Relaxed structures from a DFT study of As on O's site in BaTiO3 (P4mm)

They can include metastable forms and reference structures, such as a clean host or a free molecule. Learned potentials proposed many of the starting structures, and made any amorphous part.

A periodic cell (AsBa12O35Ti12, charge +1), relaxed in HSE06:
60
Lattice="-3.972 -7.944 -4.1134 3.972 -7.944 4.1134 -7.944 3.972 4.1134" pbc="T T T"
O -3.493 -5.962 -2.598
Ti -6.138 -5.957 -2.215
O -1.988 -11.889 -2.019
O -3.944 -9.896 -2.021
O -5.911 -7.87 -2.012
O -7.928 -5.947 -2.04
O -1.866 -8.009 -1.77
O -1.892 -3.912 -1.761
Ti -1.725 -6 -1.676
Ba -0.163 -11.776 -0.079
Ba -3.979 -7.967 -0.029
Ba -7.868 -4.046 -0.002
Ba -3.982 -3.953 0.006
O -2.029 -13.881 0.092
O -9.923 -5.855 0.125
O -5.871 -5.936 0.057
O -2.053 -9.94 0.222
O -2.061 -5.965 0.176
O -5.988 -1.988 0.156
O -2.017 -1.972 0.173
Ti -6.051 -9.933 1.799
O -5.955 -7.916 1.927
Ti -5.953 -6.023 1.88
Ti -9.946 -5.887 1.936
Ti 1.915 -10.041 2.001
Ti -2.065 -9.923 2.006
Ti -5.916 -1.99 1.97
Ti -2.018 -2.001 1.986
O -1.95 -11.958 2.131
O -0.006 -9.959 2.145
O -2 -7.968 2.144
O 1.971 -7.921 2.11
O -7.891 -5.959 2.056
O -3.965 -5.966 2.13
Ti -1.985 -5.955 2.089
O -0.046 -5.956 2.095
O -5.928 -3.953 2.106
O -1.992 -3.966 2.115
O -3.959 -1.964 2.114
O -5.938 0.02 2.102
O -4.046 -9.947 2.175
O -7.853 -1.987 2.289
Ba 3.805 -8.061 4.04
Ba -0.014 -3.953 4.042
Ba -0.022 -7.964 4.068
Ba -3.929 -7.869 4.108
Ba -4.049 -4.001 4.064
O -1.984 -1.974 4.093
Ba -4.022 0.028 4.06
O -1.984 -5.973 4.162
Ba -7.855 -4.067 4.185
O -5.968 -1.978 4.25
Ba -7.865 0.066 4.179
As -6.112 -9.922 4.273
O -5.975 -6.056 4.306
Ti -2.084 -5.903 6.027
O -1.999 -4.016 6.033
Ti -5.962 -2.001 6.047
O -3.987 -1.982 6.088
O -3.928 -5.955 6.195

A periodic cell (AsBa12O35Ti12, net moment 1 μB), relaxed in HSE06:
60
Lattice="-3.972 -7.944 -4.1134 3.972 -7.944 4.1134 -7.944 3.972 4.1134" pbc="T T T"
Ti -6.001 -5.985 -2.166
O -3.902 -9.934 -2.03
O -5.92 -7.912 -2.017
O -7.877 -5.956 -2.029
O -3.9 -5.947 -1.887
O -1.954 -7.998 -1.816
O -1.966 -3.923 -1.795
Ti -2.067 -5.927 -1.735
Ba -0.126 -11.823 -0.036
Ba -4.004 -7.974 -0.01
Ba 0.016 -7.985 0.024
Ba -7.848 -4.091 -0.034
Ba -4.043 -3.924 0.044
Ba -0.133 -0.105 -0.037
O -1.912 -13.899 0.142
O -1.971 -9.938 0.143
O -9.901 -5.873 0.121
O -5.931 -5.941 0.113
O -6.011 -1.977 0.134
O -1.989 -1.977 0.136
O -1.929 -5.963 0.183
Ti -6.068 -9.958 1.755
O -5.944 -7.91 1.939
Ti -6.021 -6.031 1.928
Ti 1.888 -9.987 2.003
O -3.931 -9.931 2.02
Ti -2.097 -9.942 1.962
Ti -9.998 -5.878 1.962
Ti -6.077 -1.987 1.969
Ti -2.086 -2.009 1.985
O -1.948 -11.901 2.123
O 0.048 -9.926 2.132
O -9.885 -7.963 2.096
O -1.964 -7.937 2.133
O 2.016 -7.93 2.107
O -7.877 -5.957 2.101
O -3.913 -5.956 2.123
Ti -2.036 -5.962 2.061
O 0.051 -5.958 2.128
O -1.967 -3.984 2.109
O -5.947 -3.943 2.12
O -3.927 -1.978 2.1
O -5.932 0.009 2.1
O -7.909 -1.967 2.201
Ba 0.024 -3.981 4.045
O -1.954 -1.983 4.028
Ba -4.041 0.023 4.039
Ba -0.013 -7.96 4.092
Ba -3.9 -7.84 4.105
Ba -4.064 -3.997 4.056
Ba -7.913 0.055 4.14
As -5.93 -9.951 4.15
O -1.947 -5.975 4.165
O -5.969 -1.982 4.235
O -5.954 -6.037 4.281
Ti -2.035 -5.911 6.028
O -1.954 -4.012 6.009
Ti -6.023 -1.983 6.05
O -3.916 -2.001 6.079
O -3.884 -5.955 6.201

A periodic cell (AsBa12O35Ti12, charge -1), relaxed in HSE06:
60
Lattice="-3.972 -7.944 -4.1134 3.972 -7.944 4.1134 -7.944 3.972 4.1134" pbc="T T T"
Ti -5.91 -5.978 -2.153
O -1.959 -11.942 -2.013
O -3.9 -9.931 -2.021
O -5.95 -7.921 -2.014
O -7.938 -5.95 -2.02
Ti -2.017 -5.959 -1.851
O -1.963 -7.987 -1.824
O -4.013 -5.95 -1.829
O -1.97 -3.925 -1.814
Ba -0.107 -11.827 -0.042
Ba -4.004 -7.964 -0.011
Ba -7.852 -4.075 -0.042
Ba -4.025 -3.936 0.025
O -1.911 -13.896 0.148
O -1.947 -9.93 0.127
O -5.956 -5.944 0.125
O -1.967 -5.96 0.184
O -9.902 -5.877 0.152
O -6.024 -1.981 0.158
O -1.995 -1.98 0.153
Ti -6.086 -9.952 1.793
Ti -2.092 -9.934 1.945
O -5.957 -7.925 1.95
Ti -5.994 -6.025 1.929
Ti 1.92 -10.01 2
O -3.899 -9.931 1.956
Ti -1.988 -5.959 2.009
Ti -9.984 -5.884 1.982
Ti -6.074 -1.985 1.992
Ti -2.091 -2.005 2.009
O -1.96 -11.896 2.115
O 0.063 -9.924 2.139
O -1.955 -7.941 2.128
O 2.005 -7.904 2.11
O -7.884 -5.955 2.114
O -3.943 -5.962 2.12
O 0.015 -5.956 2.114
O -5.944 -3.958 2.125
O -1.975 -3.986 2.113
O -3.939 -1.984 2.11
O -5.94 0 2.111
O -7.901 -1.978 2.277
O -1.953 -1.982 4.039
Ba -4.025 0.039 4.042
As -5.952 -9.941 4.143
Ba 3.858 -8.05 4.067
Ba -0.003 -7.954 4.091
Ba -3.882 -7.84 4.091
Ba -7.916 -4.018 4.132
Ba -4.037 -4.017 4.055
Ba 0.019 -3.981 4.054
Ba -7.918 0.058 4.127
O -1.939 -5.97 4.196
O -5.972 -1.981 4.217
O -5.951 -6.033 4.281
Ti -1.981 -5.908 6.026
O -1.978 -3.99 6.03
Ti -5.981 -1.99 6.019
O -3.967 -1.991 6.016
O -3.904 -5.958 6.215

A periodic cell (AsBa12O35Ti12, charge +1, net moment 2 μB), relaxed in HSE06:
60
Lattice="-3.972 -7.944 -4.1134 3.972 -7.944 4.1134 -7.944 3.972 4.1134" pbc="T T T"
Ti -5.998 -5.98 -2.179
O -3.893 -9.909 -2.044
O -5.927 -7.929 -2.035
O -7.871 -5.948 -2.029
O -1.955 -7.911 -1.88
O -3.912 -5.962 -1.877
O -1.962 -3.958 -1.897
Ti -2.085 -6.025 -1.672
Ba -0.144 -11.814 -0.034
Ba -4.018 -7.978 0.013
Ba 0.019 -7.994 0.036
Ba -7.827 -4.098 -0.036
Ba -4.041 -3.938 0.031
O -1.908 -13.891 0.131
O -1.971 -9.916 0.138
O -5.936 -5.962 0.148
O -9.899 -5.882 0.105
O -6.007 -1.983 0.135
O -1.979 -1.993 0.109
O -1.936 -5.95 0.189
Ti -6.086 -9.949 1.729
Ti -10.009 -5.957 1.939
Ti 1.888 -10.035 1.984
O -3.923 -9.93 2.024
Ti -2.097 -9.927 1.969
O -5.944 -7.954 2.014
Ti -6.029 -6.017 1.963
Ti -6.083 -1.996 1.971
Ti -2.094 -1.993 1.965
O -1.945 -11.907 2.117
O 0.06 -9.936 2.119
O -9.893 -7.895 2.09
O -1.952 -7.934 2.143
O 2.014 -7.906 2.099
O -3.902 -5.961 2.136
O -7.878 -5.944 2.108
Ti -2.038 -5.936 2.099
O 0.06 -5.939 2.13
O -5.939 -3.958 2.117
O -1.96 -3.985 2.109
O -3.924 -1.981 2.085
O -5.929 0.031 2.093
O -7.898 -1.974 2.204
O -1.957 -1.986 4.028
Ba -4.037 0.025 4.033
Ba 3.834 -8.055 4.065
Ba -0.018 -7.959 4.082
Ba -3.866 -7.835 4.107
Ba -4.063 -3.995 4.061
Ba 0.017 -3.975 4.06
Ba -7.931 0.031 4.121
As -5.92 -9.929 4.158
O -1.951 -5.947 4.183
O -5.966 -1.971 4.229
O -5.947 -6.024 4.255
Ti -6.029 -2.027 6.041
Ti -2.038 -5.923 6.064
O -1.961 -3.969 6.094
O -3.929 -1.981 6.079
O -3.883 -5.95 6.2

A periodic cell (AsBa12O35Ti12, charge +5), relaxed in DD-RSH-CAM:
60
Lattice="-3.972 -7.944 -4.1134 3.972 -7.944 4.1134 -7.944 3.972 4.1134" pbc="T T T"
O -3.806 -6.189 -2.455
Ti -6.102 -5.919 -2.285
O -3.907 -9.908 -2.059
O -1.985 -11.866 -2.002
O -1.819 -7.987 -1.837
Ti -1.627 -6.219 -1.568
Ba -4.015 -7.95 -0.088
Ba -7.885 -4.053 -0.081
Ba -4.024 -3.99 -0.089
Ba -0.168 -0.3 -0.079
Ba -3.987 -11.855 -0.038
Ba -0.246 -11.481 -0.026
O -5.998 -9.909 0.051
O -5.901 -5.986 0.059
O -9.934 -5.903 0.103
O -1.98 -5.906 0.126
O -2.01 -2.122 0.075
O -5.99 -1.988 0.108
O -2.079 -9.836 0.241
Ti -5.788 -9.979 1.805
Ti -6.008 -6.065 1.859
Ti -9.985 -5.948 1.887
Ti -5.879 -2.098 1.89
Ti -2.07 -1.959 1.91
O -5.998 -11.833 2.048
Ti -1.991 -9.742 2.018
O -5.854 -7.895 2.035
O -7.878 -5.945 2.022
O -2.003 -0.089 2.01
O -1.943 -12.069 2.068
O 0.015 -9.927 2.13
O 2.012 -7.956 2.132
O -1.977 -7.938 2.146
O -3.91 -5.912 2.099
O 0.003 -5.932 2.073
Ti -2.108 -5.832 2.15
Ti 1.762 -5.849 2.082
O -1.973 -3.997 2.131
O -5.921 -3.906 2.063
O -3.972 -1.992 2.056
O -5.946 0.107 2.078
O -3.998 -9.934 2.157
O -7.835 -1.984 2.297
O -7.404 -9.705 3.015
Ba -3.995 0.024 4.027
Ba -3.935 -7.86 4.079
Ba -0.043 -7.95 4.103
O 1.908 -5.958 4.121
Ba -4.013 -3.949 4.067
Ba -7.867 0.043 4.145
O -2.006 -5.933 4.167
Ba -7.789 -4.017 4.197
O -5.969 -5.917 4.28
O -5.794 -1.971 4.442
As -6.583 -9.865 4.522
O -6.055 -8.488 5.543
Ti -2.027 -6.019 6.027
O -0.004 -5.95 6.147
Ti -5.97 -5.777 6.054
O -4.019 -6.039 6.189

A periodic cell (AsBa12O35Ti12, charge +4, net moment 1 μB), relaxed in DD-RSH-CAM:
60
Lattice="-3.972 -7.944 -4.1134 3.972 -7.944 4.1134 -7.944 3.972 4.1134" pbc="T T T"
O -3.634 -6.023 -2.3
Ti -6.142 -5.972 -2.229
O -3.945 -9.871 -2.094
O -5.935 -7.856 -2.068
O -1.872 -8.037 -1.906
Ti -1.612 -6.32 -1.498
Ba -0.413 -11.53 -0.188
Ba -7.925 -4.016 -0.055
Ba -3.977 -4.014 -0.063
O -5.972 -9.905 0.043
Ba -4.054 -7.988 -0.009
O -9.962 -5.897 0.022
O -1.985 -13.831 0.094
O -5.9 -5.959 0.104
O -1.962 -2.049 0.071
Ba 0.115 -8.069 0.167
O -1.932 -6.01 0.203
O -5.969 -2.006 0.156
O -2.114 -9.832 0.281
Ti -6.067 -9.946 1.809
Ti -10.052 -5.953 1.794
Ti -6.033 -6.037 1.909
Ti -5.856 -2.133 1.949
Ti -2.01 -2.066 1.892
O -9.823 -0.329 1.875
O -7.895 -5.928 2.007
O 1.933 -3.886 2.004
O -3.967 -13.856 2.058
O -1.977 -11.899 2.124
O -5.981 -11.778 2.136
Ti -2.151 -9.953 2.067
O 0.112 -9.988 2.12
O -7.916 -9.848 2.144
O 2.01 -7.981 2.083
O -5.934 -7.908 2.102
O -3.858 -5.961 2.116
O 0.087 -5.948 2.114
O -5.872 -3.959 2.096
O -1.945 -3.909 2.087
O -3.95 -1.975 2.061
O -5.948 0.101 2.083
O -4.003 -9.886 2.217
O -1.934 -7.908 2.21
Ti -2.042 -6.027 2.181
O -7.835 -2.106 2.259
Ba 3.84 -8.005 4
Ba -3.981 -0.002 4.016
Ba 0.001 -7.977 4.09
Ba -3.883 -7.869 4.072
Ba -3.989 -3.985 4.072
Ba -0.064 -3.956 4.075
Ba -7.912 -0.001 4.109
O -1.983 -5.917 4.179
O -5.958 -5.991 4.258
O -5.914 -1.984 4.272
As -6.485 -9.354 4.762
Ti -2.078 -6.031 6.082
Ti -5.998 -5.851 6.059
Ti -6.011 -1.925 6.057
O -3.945 -5.987 6.194

A periodic cell (AsBa12O35Ti12, charge +3), relaxed in DD-RSH-CAM:
60
Lattice="-3.972 -7.944 -4.1134 3.972 -7.944 4.1134 -7.944 3.972 4.1134" pbc="T T T"
Ti -6.09 -5.973 -2.231
O -3.73 -5.972 -2.186
O -3.94 -9.883 -2.106
O -5.928 -7.868 -2.076
O -1.861 -8.086 -1.906
Ti -1.581 -6.371 -1.531
Ba -0.389 -11.559 -0.225
Ba -7.933 -4.014 -0.068
Ba -3.953 -4.033 -0.09
O -5.957 -9.909 0.038
Ba -4.043 -7.982 -0.034
O -9.956 -5.907 0.01
O -1.972 -13.841 0.087
O -5.891 -5.952 0.076
O -5.962 -2.013 0.149
O -1.96 -2.04 0.071
Ba 0.113 -8.082 0.173
O -1.945 -5.999 0.228
O -2.122 -9.831 0.282
Ti -6.067 -9.928 1.807
Ti -10.053 -5.982 1.777
Ti -6.017 -6.035 1.878
Ti -5.849 -2.147 1.938
Ti -2.007 -2.065 1.887
O -7.88 -5.938 1.979
O -9.852 -0.199 1.985
O -3.937 -13.859 2.056
O -1.991 -11.885 2.112
O -5.974 -11.759 2.145
Ti -2.147 -9.963 2.059
O 0.098 -9.968 2.116
O -7.928 -9.856 2.089
O -5.927 -7.901 2.052
O -3.874 -5.97 2.124
Ti -2.04 -6.04 2.125
O 0.089 -5.963 2.114
O -5.855 -3.974 2.085
O -1.943 -3.903 2.09
O -3.941 -1.975 2.062
O -5.939 0.09 2.077
O -4.009 -9.879 2.222
O -1.942 -7.911 2.216
O -7.798 -2.12 2.261
Ba -3.973 -0.004 3.998
Ba 0.005 -7.972 4.085
Ba -3.911 -7.881 4.072
Ba -3.979 -4.003 4.073
Ba -0.06 -3.973 4.069
Ba -7.926 -0.017 4.089
O -1.977 -5.917 4.194
O -5.96 -5.994 4.259
O -5.916 -2.006 4.253
As -6.473 -9.345 4.887
Ti -5.999 -1.962 6.036
Ti -2.069 -6.039 6.066
Ti -6.007 -5.91 6.057
O -6.011 0.065 6.094
O -3.929 -5.977 6.191
O -5.926 -4.015 6.198
Ba -4.083 -4.006 8.11

A periodic cell (AsBa12O35Ti12, charge +2, net moment 1 μB), relaxed in DD-RSH-CAM:
60
Lattice="-3.972 -7.944 -4.1134 3.972 -7.944 4.1134 -7.944 3.972 4.1134" pbc="T T T"
O -3.437 -5.956 -2.59
Ti -6.176 -5.954 -2.228
O -2.006 -11.794 -2.03
O -3.946 -9.863 -2.034
O -5.923 -7.849 -2.034
O -1.842 -7.949 -1.788
O -1.871 -3.942 -1.839
Ti -1.68 -6.13 -1.605
Ba -0.218 -11.745 -0.098
Ba -4.003 -7.971 -0.003
Ba -7.854 -4.051 -0.009
Ba -3.991 -3.972 -0.002
O -2.03 -13.861 0.088
O -5.894 -5.957 0.085
O -9.934 -5.853 0.12
O -2.047 -9.914 0.236
O -2.046 -5.95 0.193
O -5.997 -1.991 0.178
O -2.008 -1.987 0.159
Ti -6.1 -9.936 1.754
Ti -9.977 -5.95 1.911
Ti -5.961 -6.016 1.899
Ti 1.907 -10.116 1.996
Ti -2.109 -9.916 2.015
O -5.957 -7.964 1.991
Ti -5.914 -2.011 1.977
Ti -2.03 -2.018 1.974
O -3.983 -13.869 2.063
O -1.95 -11.97 2.13
O 0.036 -9.972 2.147
O 1.965 -7.857 2.106
O -3.967 -5.98 2.131
Ti -1.977 -5.959 2.107
O -7.879 -5.948 2.061
O -0.063 -5.935 2.106
O -5.916 -3.963 2.102
O -1.996 -3.948 2.113
O -3.963 -1.96 2.101
O -5.947 0.053 2.094
O -4.005 -9.941 2.154
O -1.986 -7.96 2.162
O -7.826 -2.012 2.332
Ba 3.776 -8.076 4.026
Ba -0.029 -3.941 4.047
Ba -4.025 0.033 4.046
Ba -0.032 -7.978 4.071
Ba -3.909 -7.863 4.102
Ba -4.053 -4.019 4.055
O -1.996 -1.968 4.082
O -2.001 -5.941 4.176
Ba -7.831 -4.112 4.217
Ba -7.876 0.045 4.166
As -6.151 -9.879 4.341
O -5.969 -6.051 4.301
O -5.965 -1.966 4.263
Ti -2.093 -5.925 6.037
O -2.015 -3.944 6.111
Ti -5.971 -2.052 6.05
O -4 -1.954 6.076
O -3.921 -5.938 6.201

A periodic cell (AsBa12O35Ti12, charge +1), relaxed in DD-RSH-CAM:
60
Lattice="-3.972 -7.944 -4.1134 3.972 -7.944 4.1134 -7.944 3.972 4.1134" pbc="T T T"
O -3.455 -5.966 -2.599
Ti -6.169 -5.957 -2.213
O -1.989 -11.883 -2.018
O -3.941 -9.892 -2.017
O -5.922 -7.86 -2.014
O -7.949 -5.944 -2.046
O -1.853 -8.007 -1.757
O -1.882 -3.913 -1.75
Ti -1.712 -6.011 -1.668
Ba -0.163 -11.788 -0.073
Ba -3.975 -7.972 -0.028
Ba -7.867 -4.051 -0.004
Ba -3.981 -3.952 0.007
O -2.037 -13.879 0.105
O -9.926 -5.854 0.147
O -5.879 -5.937 0.05
O -2.042 -9.942 0.238
O -2.047 -5.966 0.174
O -5.994 -1.988 0.165
O -2.013 -1.969 0.188
Ti -6.06 -9.938 1.788
O -5.955 -7.913 1.909
Ti -5.955 -6.027 1.861
Ti -9.946 -5.886 1.941
Ti 1.918 -10.052 2.012
Ti -2.072 -9.922 2.011
Ti -5.922 -1.99 1.969
Ti -2.026 -2.003 1.995
O -1.959 -11.963 2.131
O -1.997 -7.969 2.145
O 1.969 -7.909 2.113
O -7.88 -5.964 2.059
O -3.967 -5.967 2.119
Ti -1.986 -5.955 2.075
O -0.051 -5.953 2.095
O -5.928 -3.951 2.099
O -1.993 -3.965 2.113
O -3.964 -1.965 2.108
O -5.942 0.021 2.094
O 0.001 -9.962 2.151
O -4.043 -9.946 2.153
O -7.844 -1.991 2.308
Ba 3.804 -8.05 4.047
Ba -0.012 -3.948 4.034
Ba -0.024 -7.966 4.063
Ba -3.926 -7.86 4.097
Ba -4.057 -4.004 4.054
O -1.992 -1.973 4.085
Ba -4.031 0.026 4.055
O -1.99 -5.97 4.151
Ba -7.847 -4.074 4.189
Ba -7.86 0.07 4.178
As -6.094 -9.922 4.282
O -5.977 -6.056 4.331
O -5.965 -1.978 4.266
Ti -2.085 -5.901 6.001
O -2.006 -4.016 6.013
Ti -5.961 -2.004 6.053
O -3.988 -1.98 6.08
O -3.921 -5.949 6.197

A periodic cell (AsBa12O35Ti12, net moment 1 μB), relaxed in DD-RSH-CAM:
60
Lattice="-3.972 -7.944 -4.1134 3.972 -7.944 4.1134 -7.944 3.972 4.1134" pbc="T T T"
Ti -6.003 -5.988 -2.165
O -1.945 -11.947 -2.015
O -3.892 -9.935 -2.027
O -5.925 -7.91 -2.019
O -7.877 -5.955 -2.035
O -3.899 -5.944 -1.871
O -1.956 -7.997 -1.806
O -1.968 -3.926 -1.783
Ti -2.072 -5.916 -1.724
Ba -0.12 -11.82 -0.042
Ba -4.007 -7.976 -0.012
Ba -7.845 -4.095 -0.038
Ba -4.046 -3.919 0.042
O -9.9 -5.874 0.147
O -5.934 -5.939 0.112
O -6.014 -1.977 0.147
O -1.91 -13.897 0.154
O -1.966 -9.94 0.156
O -1.931 -5.965 0.186
O -1.988 -1.977 0.153
Ti -6.074 -9.968 1.747
O -5.946 -7.907 1.923
Ti -6.021 -6.038 1.915
Ti 1.887 -9.989 2.011
O -3.923 -9.932 2.009
Ti -2.099 -9.942 1.965
Ti -9.993 -5.869 1.972
Ti -6.087 -1.986 1.97
Ti -2.089 -2.012 1.998
O -1.951 -11.898 2.117
O 0.056 -9.926 2.134
O -1.963 -7.936 2.13
O 2.013 -7.928 2.11
O -7.868 -5.956 2.101
O -3.911 -5.956 2.119
Ti -2.034 -5.961 2.056
O 0.052 -5.96 2.125
O -1.969 -3.988 2.107
O -5.947 -3.939 2.114
O -3.922 -1.978 2.097
O -5.928 0.012 2.093
O -7.907 -1.963 2.211
Ba 0.019 -3.979 4.039
O -1.955 -1.982 4.026
Ba -4.046 0.025 4.038
Ba 3.838 -8.053 4.071
Ba -0.015 -7.964 4.087
Ba -3.901 -7.84 4.098
Ba -7.924 -4.012 4.132
Ba -4.07 -4 4.053
Ba -7.911 0.057 4.136
As -5.944 -9.944 4.156
O -1.947 -5.979 4.161
O -5.97 -1.982 4.235
O -5.953 -6.037 4.305
Ti -2.031 -5.91 6.012
O -1.955 -4.013 5.991
Ti -6.025 -1.984 6.037
O -3.914 -2.004 6.061
O -3.869 -5.957 6.199

A periodic cell (AsBa12O35Ti12, charge -1), relaxed in DD-RSH-CAM:
60
Lattice="-3.972 -7.944 -4.1134 3.972 -7.944 4.1134 -7.944 3.972 4.1134" pbc="T T T"
Ti -5.904 -5.977 -2.146
O -1.961 -11.946 -2.018
O -3.898 -9.93 -2.013
O -5.952 -7.92 -2.008
O -7.944 -5.946 -2.024
O -1.962 -7.986 -1.815
Ti -2.011 -5.958 -1.831
O -4.012 -5.948 -1.816
O -1.971 -3.925 -1.803
Ba -0.11 -11.831 -0.046
Ba -4 -7.962 -0.013
Ba -7.85 -4.074 -0.044
Ba -4.027 -3.931 0.032
O -1.947 -9.928 0.125
O -5.958 -5.946 0.131
O -1.908 -13.898 0.167
O -1.968 -5.958 0.184
O -9.905 -5.872 0.163
O -6.025 -1.979 0.172
O -1.998 -1.983 0.165
Ti -6.082 -9.954 1.783
O -3.894 -9.932 1.941
Ti -2.084 -9.935 1.933
O -5.965 -7.919 1.93
Ti -5.993 -6.023 1.925
Ti 1.924 -10.012 2.005
Ti -1.983 -5.958 2.006
Ti -9.978 -5.878 1.978
Ti -6.069 -1.982 1.994
Ti -2.086 -2.002 2.013
O -1.961 -11.893 2.116
O 0.066 -9.927 2.14
O -1.96 -7.944 2.125
O 2.002 -7.902 2.106
O -7.885 -5.956 2.114
O -3.948 -5.967 2.117
O 0.008 -5.957 2.109
O -5.951 -3.956 2.127
O -1.979 -3.99 2.115
O -3.936 -1.985 2.114
O -5.944 0.002 2.109
O -7.9 -1.976 2.289
Ba -4.044 -4.023 4.049
Ba 0.032 -3.987 4.049
O -1.96 -1.984 4.029
Ba -4.033 0.048 4.033
As -5.947 -9.939 4.148
Ba 3.853 -8.051 4.069
Ba 0.004 -7.954 4.094
Ba -3.888 -7.85 4.091
Ba -7.913 -4.021 4.138
Ba -7.913 0.067 4.134
O -1.942 -5.971 4.183
O -5.974 -1.981 4.218
O -5.953 -6.039 4.301
Ti -1.976 -5.91 6.009
O -1.982 -3.997 6.006
Ti -5.974 -1.989 6.014
O -3.976 -1.992 5.995
O -3.9 -5.957 6.212

A periodic cell (AsBa12O35Ti12, charge +1, net moment 2 μB), relaxed in DD-RSH-CAM:
60
Lattice="-3.972 -7.944 -4.1134 3.972 -7.944 4.1134 -7.944 3.972 4.1134" pbc="T T T"
Ti -6.002 -5.983 -2.182
O -3.885 -9.908 -2.043
O -5.929 -7.925 -2.035
O -7.863 -5.946 -2.031
O -1.957 -7.905 -1.869
O -3.902 -5.961 -1.859
O -1.966 -3.95 -1.882
Ti -2.09 -6.032 -1.66
Ba -0.155 -11.804 -0.039
Ba -4.027 -7.987 0.013
Ba 0.018 -7.997 0.033
Ba -7.822 -4.104 -0.041
Ba -4.048 -3.929 0.035
Ba 0.011 -3.941 0.012
O -1.902 -13.889 0.139
O -1.968 -9.916 0.145
O -9.899 -5.876 0.121
O -6.013 -1.981 0.145
O -1.981 -1.99 0.12
O -5.94 -5.959 0.153
O -1.935 -5.951 0.194
Ti -6.089 -9.962 1.722
Ti -10.009 -5.959 1.943
Ti 1.887 -10.045 1.989
O -3.912 -9.93 2.017
Ti -2.097 -9.928 1.964
O -5.947 -7.949 2.005
Ti -6.033 -6.028 1.957
Ti -6.088 -2.002 1.972
Ti -2.097 -1.995 1.974
O -1.946 -11.906 2.116
O 0.067 -9.933 2.119
O -9.892 -7.887 2.086
O -1.954 -7.934 2.144
O 2.011 -7.895 2.095
O -3.89 -5.962 2.134
O -7.87 -5.942 2.106
Ti -2.041 -5.933 2.091
O 0.074 -5.942 2.127
O -5.942 -3.955 2.114
O -1.964 -3.986 2.108
O -3.916 -1.98 2.083
O -5.931 0.041 2.088
O -7.887 -1.97 2.211
O -1.959 -1.986 4.026
Ba -4.042 0.021 4.029
Ba 3.821 -8.066 4.063
Ba -0.017 -7.963 4.084
Ba -3.869 -7.832 4.105
Ba -4.071 -3.999 4.056
Ba 0.015 -3.978 4.052
As -5.92 -9.922 4.16
O -1.955 -5.954 4.184
O -5.966 -1.972 4.225
O -5.951 -6.027 4.269
Ti -6.029 -2.029 6.027
Ti -2.039 -5.927 6.052
O -1.963 -3.967 6.078
O -3.919 -1.983 6.065
O -3.871 -5.949 6.196
